Relaxed structures: Ga2AlPAs2

In Ga2AlPAs2, every P atom was replaced by N or Sb. Each began in the structure of Ga2AlPAs2, and the atoms and the lattice relaxed within its symmetry.

Ga2AlPAs2 (Cm), relaxed in vdW-DF-cx (SIESTA):
{"group": "Cm", "cell": {"a": 13.265, "b": 4.001, "c": 5.656, "beta": 115.2}, "sites": [["Al", "2a", 0.3378, 0, 0.3328], ["As", "2a", 0.1664, 0, 0.9173], ["As", "2a", 0.3341, 0.5, 0.5837], ["Ga", "2a", 0, 0, 0.0108], ["Ga", "2a", 0.162, 0.5, 0.6562], ["P", "2a", 0.4997, 0, 0.2492]]}

Ga2AlNAs2 (Cm), relaxed in vdW-DF-cx (SIESTA):
{"group": "Cm", "cell": {"a": 12.493, "b": 3.781, "c": 5.251, "beta": 114.59}, "sites": [["Al", "2a", 0.3612, 0, 0.3249], ["As", "2a", 0.1653, 0, 0.9209], ["As", "2a", 0.3356, 0.5, 0.5862], ["Ga", "2a", 0.141, 0.5, 0.6091], ["Ga", "2a", 0.4991, 0.5, 0.0572], ["N", "2a", 0.4979, 0, 0.2517]]}

Ga2AlSbAs2 (Cm), relaxed in vdW-DF-cx (SIESTA):
{"group": "Cm", "cell": {"a": 13.801, "b": 4.162, "c": 5.881, "beta": 115.16}, "sites": [["Al", "2a", 0.3245, 0, 0.3118], ["As", "2a", 0.1686, 0, 0.4186], ["As", "2a", 0.3318, 0.5, 0.0832], ["Ga", "2a", 0.0004, 0, 0.0232], ["Ga", "2a", 0.1749, 0.5, 0.6646], ["Sb", "2a", 0.4998, 0, 0.7487]]}
